Computed properties of Bi4Sb3AsSe6Te6 (Pm)

This crystal was built from Bi2Sb2Se3Te3 (R3m) by replacing 25% of the Sb by As in an ordered pattern.

PBE+D3(BJ): plane-wave DFT (VASP), gave the structure
HSE06+D3(BJ): hybrid DFT (VASP), at the PBE+D3(BJ) geometry
PET-OMat-S+D3(BJ): machine-learned potential, relaxed for itself

Computing times, on virtual CPUs of a shared server
Method | k-points | One run
PBE+D3(BJ) (VASP) | 5×3×1 | 8.3 min on 1 CPU
HSE06+D3(BJ) (VASP) | 3×2×1 | 21 min on 1 CPU
PET-OMat-S+D3(BJ) | n/a | under 1 s on 1 CPU
One run is the wall time to compute the 20-atom cell from scratch, at fixed geometry with those k-points, plus any analysis of its bands, orbitals and charges, which differs between methods.

Spin-orbit coupling is left out of the properties listed below, though the crystal holds Bi and Te.

The crystal is monoclinic (Pm). Its primitive cell in extended XYZ format, in Å:
20
Lattice="-4.177 0 0 0 -7.2417 -0.0004 0 2.415 19.3276" pbc="T T T"
Se 0 2.361 19.15
Se -2.088 -1.155 19.087
Se -2.088 1.217 9.769
Se 0 -2.411 9.783
Se 0 -4.824 13.244
Se -2.088 -1.199 13.189
As 0 -0.044 17.352
Sb -2.088 -3.62 17.465
Sb 0 -4.826 7.973
Sb -2.088 -1.206 7.978
Te -2.088 -6.013 3.476
Te 0 -2.432 3.515
Te -2.088 1.096 15.817
Te 0 -2.322 15.759
Te 0 0.008 6.225
Te -2.088 -3.613 6.227
Bi 0 0.013 11.634
Bi -2.088 -3.617 11.662
Bi 0 -4.812 1.613
Bi -2.088 -1.21 1.681

Method | Band gap (eV) | Formation energy (eV/atom) | Volume per atom (Å³) | Bulk modulus (GPa)
PBE+D3(BJ) | 0.15 | −0.251 | 29.23 | n/a
HSE06+D3(BJ) | 0.36 | n/a | n/a | n/a
PET-OMat-S+D3(BJ) | n/a | −0.252 | 29.46 | 35

The PBE+D3(BJ) gap is so narrow that the bands may be crossed or inverted.

At 0 K, PET-OMat-S+D3(BJ) finds no imaginary vibration in a supercell of 40 atoms.